Relaxed structures: SiC

The amount of Pd in SiC was varied, by putting it in place of one Si atom (site 1 of 4) in cells of 64 and 16 atoms. In each cell the atoms and the lattice relaxed.

Pd substituting for Si (site 1 of 4) in SiC (P63mc), 3.12% Pd, spin-polarized, relaxed in r2SCAN (VASP):
{"group": "P3m1", "cell": {"a": 6.171, "c": 20.229}, "sites": [["C", "1a", 0, 0, 0.104], ["C", "1a", 0, 0, 0.5932], ["C", "1b", "1/3", "2/3", 0.3455], ["C", "1b", "1/3", "2/3", 0.7179], ["C", "1b", "1/3", "2/3", 0.9687], ["C", "1c", "2/3", "1/3", 0.2193], ["C", "1c", "2/3", "1/3", 0.4691], ["C", "1c", "2/3", "1/3", 0.84], ["C", "3d", 0.0001, 0.5, 0.5935], ["C", "3d", 0.0004, 0.5002, 0.0946], ["C", "3d", 0.1666, 0.3332, 0.4691], ["C", "3d", 0.1669, 0.3338, 0.8432], ["C", "3d", 0.1678, 0.3356, 0.2206], ["C", "3d", 0.3324, 0.1662, 0.7175], ["C", "3d", 0.3335, 0.1667, 0.3448], ["C", "3d", 0.3615, 0.1808, 0.9654], ["Pd", "1a", 0, 0, 0.9997], ["Si", "1a", 0, 0, 0.5], ["Si", "1b", "1/3", "2/3", 0.2522], ["Si", "1b", "1/3", "2/3", 0.6244], ["Si", "1b", "1/3", "2/3", 0.8747], ["Si", "1c", "2/3", "1/3", 0.1256], ["Si", "1c", "2/3", "1/3", 0.3757], ["Si", "1c", "2/3", "1/3", 0.7476], ["Si", "3d", 0.0001, 0.5, 0.5], ["Si", "3d", 0.0032, 0.5016, 0.0012], ["Si", "3d", 0.1666, 0.3332, 0.3758], ["Si", "3d", 0.1668, 0.3336, 0.7491], ["Si", "3d", 0.1677, 0.3354, 0.1269], ["Si", "3d", 0.3327, 0.1664, 0.6242], ["Si", "3d", 0.3335, 0.1667, 0.251], ["Si", "3d", 0.336, 0.168, 0.8729]]}

Pd substituting for Si (site 1 of 4) in SiC (P63mc), 3.12% Pd, spin-polarized, relaxed in PBEsol (VASP):
{"group": "P3m1", "cell": {"a": 6.174, "c": 20.236}, "sites": [["C", "1a", 0, 0, 0.103], ["C", "1a", 0, 0, 0.5931], ["C", "1b", "1/3", "2/3", 0.3454], ["C", "1b", "1/3", "2/3", 0.718], ["C", "1b", "1/3", "2/3", 0.9687], ["C", "1c", "2/3", "1/3", 0.2193], ["C", "1c", "2/3", "1/3", 0.469], ["C", "1c", "2/3", "1/3", 0.8402], ["C", "3d", 0.0001, 0.5, 0.5935], ["C", "3d", 0.0004, 0.5002, 0.0947], ["C", "3d", 0.1666, 0.3332, 0.4691], ["C", "3d", 0.1669, 0.3339, 0.8433], ["C", "3d", 0.1676, 0.3352, 0.2205], ["C", "3d", 0.3324, 0.1662, 0.7176], ["C", "3d", 0.3335, 0.1667, 0.3447], ["C", "3d", 0.3595, 0.1798, 0.9658], ["Pd", "1a", 0, 0, 0.9998], ["Si", "1a", 0, 0, 0.4999], ["Si", "1b", "1/3", "2/3", 0.252], ["Si", "1b", "1/3", "2/3", 0.6245], ["Si", "1b", "1/3", "2/3", 0.8748], ["Si", "1c", "2/3", "1/3", 0.1257], ["Si", "1c", "2/3", "1/3", 0.3756], ["Si", "1c", "2/3", "1/3", 0.7476], ["Si", "3d", 0.0001, 0.5, 0.5], ["Si", "3d", 0.0036, 0.5018, 0.0014], ["Si", "3d", 0.1666, 0.3332, 0.3757], ["Si", "3d", 0.1668, 0.3336, 0.7492], ["Si", "3d", 0.1676, 0.3353, 0.1267], ["Si", "3d", 0.3327, 0.1664, 0.6242], ["Si", "3d", 0.3334, 0.1667, 0.2509], ["Si", "3d", 0.3356, 0.1678, 0.8731]]}

Pd substituting for Si (site 1 of 4) in SiC (P63mc), 12.5% Pd, spin-polarized, relaxed in r2SCAN (VASP):
16
Lattice="3.077 0 0 -1.5385 2.6647 0 0 0 20.7182" pbc="T T T"
Pd 0 0 0.046
C 0 0 2.263
Si 0 1.776 2.789
C 0 1.776 4.715
Si 1.538 0.888 5.327
C 1.538 0.888 7.233
Si 0 1.776 7.846
C 0 1.776 9.743
Si 0 0 10.362
C 0 0 12.258
Si 1.538 0.888 12.877
C 1.538 0.888 14.773
Si 0 1.776 15.397
C 0 1.776 17.3
Si 1.538 0.888 17.908
C 1.538 0.888 19.773

Pd substituting for Si (site 1 of 4) in SiC (P63mc), 12.5% Pd, spin-polarized, relaxed in PBEsol (VASP):
16
Lattice="3.0787 0 0 -1.5394 2.6662 0 0 0 20.6607" pbc="T T T"
Pd 0 0 0.051
C 0 0 2.223
Si 0 1.777 2.756
C 0 1.777 4.682
Si 1.539 0.889 5.292
C 1.539 0.889 7.199
Si 0 1.777 7.813
C 0 1.777 9.711
Si 0 0 10.331
C 0 0 12.229
Si 1.539 0.889 12.848
C 1.539 0.889 14.745
Si 0 1.777 15.371
C 0 1.777 17.274
Si 1.539 0.889 17.883
C 1.539 0.889 19.753

Pd substituting for Si (site 1 of 4) in SiC (P63mc), 12.5% Pd, spin-polarized, relaxed in WC (ABINIT):
16
Lattice="3.0761 0 0 -1.5381 2.664 0 0 0 20.6532" pbc="T T T"
Pd 0 0 0.048
C 0 0 2.228
Si 0 1.776 2.758
C 0 1.776 4.684
Si 1.538 0.888 5.293
C 1.538 0.888 7.199
Si 0 1.776 7.812
C 0 1.776 9.708
Si 0 0 10.328
C 0 0 12.224
Si 1.538 0.888 12.843
C 1.538 0.888 14.738
Si 0 1.776 15.363
C 0 1.776 17.265
Si 1.538 0.888 17.873
C 1.538 0.888 19.741
